Relaxed structures: Ba2Mg3Ge

In Ba2Mg3Ge, every Mg atom was replaced by Li, Ca, Cd or In. Each began in the structure of Ba2Mg3Ge, and the atoms and the lattice relaxed within its symmetry.

Ba2Mg3Ge (R-3m), relaxed in PBEsol (our DFT code):
{"group": "R-3m", "cell": {"a": 6.117, "c": 15.977}, "sites": [["Ba", "6c", 0, 0, 0.3658], ["Ge", "3a", 0, 0, 0], ["Mg", "9d", 0, 0.5, 0.5]]}

Ba2Mg3Ge (R-3m), relaxed in SCAN+rVV10 (VASP):
{"group": "R-3m", "cell": {"a": 6.15, "c": 16.192}, "sites": [["Ba", "6c", 0, 0, 0.3658], ["Ge", "3a", 0, 0, 0], ["Mg", "9d", 0, 0.5, 0.5]]}

Ba2Mg3Ge (R-3m), relaxed in LDA (SIESTA):
{"group": "R-3m", "cell": {"a": 6.047, "c": 15.847}, "sites": [["Ba", "6c", 0, 0, 0.3659], ["Ge", "3a", 0, 0, 0], ["Mg", "9d", 0, 0.5, 0.5]]}

Ba2Li3Ge (R-3m), unstable to distortion according to a learned potential, relaxed in AM05 (VASP):
{"group": "R-3m", "cell": {"a": 6.052, "c": 16.078}, "sites": [["Ba", "6c", 0, 0, 0.3707], ["Ge", "3a", 0, 0, 0], ["Li", "9d", 0, 0.5, 0.5]]}

Ba2Li3Ge (R-3m), unstable to distortion according to a learned potential, relaxed in r2SCAN (our DFT code) (doubtful: it relaxed to a cell whose proportions differ from the given one's by over 8%):
{"group": "R-3m", "cell": {"a": 6.023, "c": 17.094}, "sites": [["Ba", "6c", 0, 0, 0.3705], ["Ge", "3a", 0, 0, 0], ["Li", "9d", 0, 0.5, 0.5]]}

Ba2Li3Ge (R-3m), unstable to distortion according to a learned potential, relaxed in SCAN+rVV10 (VASP) (doubtful: it relaxed to a cell whose proportions differ from the given one's by over 8%):
{"group": "R-3m", "cell": {"a": 6.046, "c": 16.318}, "sites": [["Ba", "6c", 0, 0, 0.37], ["Ge", "3a", 0, 0, 0], ["Li", "9d", 0, 0.5, 0.5]]}

Ba2Li3Ge (R-3m), unstable to distortion according to a learned potential, relaxed in HSE06 (our DFT code) (doubtful: it relaxed to a cell whose proportions differ from the given one's by over 8%):
{"group": "R-3m", "cell": {"a": 6.022, "c": 17.131}, "sites": [["Ba", "6c", 0, 0, 0.3714], ["Ge", "3a", 0, 0, 0], ["Li", "9d", 0, 0.5, 0.5]]}

Ba2Ca3Ge (R-3m), unstable to distortion according to a learned potential, relaxed in AM05 (VASP):
{"group": "R-3m", "cell": {"a": 7.098, "c": 15.997}, "sites": [["Ba", "6c", 0, 0, 0.3733], ["Ca", "9d", 0, 0.5, 0.5], ["Ge", "3a", 0, 0, 0]]}

Ba2Ca3Ge (R-3m), unstable to distortion according to a learned potential, relaxed in r2SCAN (our DFT code):
{"group": "R-3m", "cell": {"a": 7.161, "c": 16.364}, "sites": [["Ba", "6c", 0, 0, 0.3722], ["Ca", "9d", 0, 0.5, 0.5], ["Ge", "3a", 0, 0, 0]]}

Ba2Ca3Ge (R-3m), unstable to distortion according to a learned potential, relaxed in SCAN+rVV10 (VASP):
{"group": "R-3m", "cell": {"a": 7.155, "c": 16.166}, "sites": [["Ba", "6c", 0, 0, 0.373], ["Ca", "9d", 0, 0.5, 0.5], ["Ge", "3a", 0, 0, 0]]}

Ba2Ca3Ge (R-3m), unstable to distortion according to a learned potential, relaxed in HSE06 (our DFT code):
{"group": "R-3m", "cell": {"a": 7.182, "c": 16.654}, "sites": [["Ba", "6c", 0, 0, 0.3719], ["Ca", "9d", 0, 0.5, 0.5], ["Ge", "3a", 0, 0, 0]]}

Ba2Cd3Ge (R-3m), relaxed in AM05 (VASP):
{"group": "R-3m", "cell": {"a": 6.011, "c": 15.746}, "sites": [["Ba", "6c", 0, 0, 0.3683], ["Cd", "9d", 0, 0.5, 0.5], ["Ge", "3a", 0, 0, 0]]}

Ba2Cd3Ge (R-3m), relaxed in r2SCAN (our DFT code):
{"group": "R-3m", "cell": {"a": 6.034, "c": 16.255}, "sites": [["Ba", "6c", 0, 0, 0.3674], ["Cd", "9d", 0, 0.5, 0.5], ["Ge", "3a", 0, 0, 0]]}

Ba2Cd3Ge (R-3m), relaxed in SCAN+rVV10 (VASP):
{"group": "R-3m", "cell": {"a": 6.017, "c": 15.862}, "sites": [["Ba", "6c", 0, 0, 0.3689], ["Cd", "9d", 0, 0.5, 0.5], ["Ge", "3a", 0, 0, 0]]}

Ba2Cd3Ge (R-3m), relaxed in HSE06 (our DFT code):
{"group": "R-3m", "cell": {"a": 6.064, "c": 16.352}, "sites": [["Ba", "6c", 0, 0, 0.3669], ["Cd", "9d", 0, 0.5, 0.5], ["Ge", "3a", 0, 0, 0]]}

Ba2In3Ge (R-3m), relaxed in AM05 (VASP):
{"group": "R-3m", "cell": {"a": 6.132, "c": 15.655}, "sites": [["Ba", "6c", 0, 0, 0.372], ["Ge", "3a", 0, 0, 0], ["In", "9d", 0, 0.5, 0.5]]}

Ba2In3Ge (R-3m), relaxed in r2SCAN (our DFT code):
{"group": "R-3m", "cell": {"a": 6.181, "c": 16.042}, "sites": [["Ba", "6c", 0, 0, 0.3721], ["Ge", "3a", 0, 0, 0], ["In", "9d", 0, 0.5, 0.5]]}

Ba2In3Ge (R-3m), relaxed in SCAN+rVV10 (VASP):
{"group": "R-3m", "cell": {"a": 6.155, "c": 15.766}, "sites": [["Ba", "6c", 0, 0, 0.3719], ["Ge", "3a", 0, 0, 0], ["In", "9d", 0, 0.5, 0.5]]}

Ba2In3Ge (R-3m), relaxed in HSE06 (our DFT code):
{"group": "R-3m", "cell": {"a": 6.187, "c": 16.007}, "sites": [["Ba", "6c", 0, 0, 0.372], ["Ge", "3a", 0, 0, 0], ["In", "9d", 0, 0.5, 0.5]]}

Ba2In3Ge (R-3m), relaxed in LDA (SIESTA):
{"group": "R-3m", "cell": {"a": 6.049, "c": 15.526}, "sites": [["Ba", "6c", 0, 0, 0.3719], ["Ge", "3a", 0, 0, 0], ["In", "9d", 0, 0.5, 0.5]]}

Ba2Li3Ge (R-3m), held on the lattice of Ba2Mg3Ge, relaxed in PBEsol (our DFT code):
{"group": "R-3m", "cell": {"a": 6.117, "c": 15.977}, "sites": [["Ba", "6c", 0, 0, 0.3703], ["Ge", "3a", 0, 0, 0], ["Li", "9d", 0, 0.5, 0.5]]}

Ba2Li3Ge (R-3m), held on the lattice of Ba2Mg3Ge, relaxed in AM05 (VASP):
{"group": "R-3m", "cell": {"a": 6.146, "c": 15.991}, "sites": [["Ba", "6c", 0, 0, 0.3705], ["Ge", "3a", 0, 0, 0], ["Li", "9d", 0, 0.5, 0.5]]}

Ba2Li3Ge (R-3m), held on the lattice of Ba2Mg3Ge, relaxed in r2SCAN (our DFT code):
{"group": "R-3m", "cell": {"a": 6.191, "c": 16.301}, "sites": [["Ba", "6c", 0, 0, 0.3702], ["Ge", "3a", 0, 0, 0], ["Li", "9d", 0, 0.5, 0.5]]}

Ba2Li3Ge (R-3m), held on the lattice of Ba2Mg3Ge, relaxed in SCAN+rVV10 (VASP):
{"group": "R-3m", "cell": {"a": 6.15, "c": 16.193}, "sites": [["Ba", "6c", 0, 0, 0.3697], ["Ge", "3a", 0, 0, 0], ["Li", "9d", 0, 0.5, 0.5]]}

Ba2Li3Ge (R-3m), held on the lattice of Ba2Mg3Ge, relaxed in HSE06 (our DFT code):
{"group": "R-3m", "cell": {"a": 6.173, "c": 16.429}, "sites": [["Ba", "6c", 0, 0, 0.3711], ["Ge", "3a", 0, 0, 0], ["Li", "9d", 0, 0.5, 0.5]]}
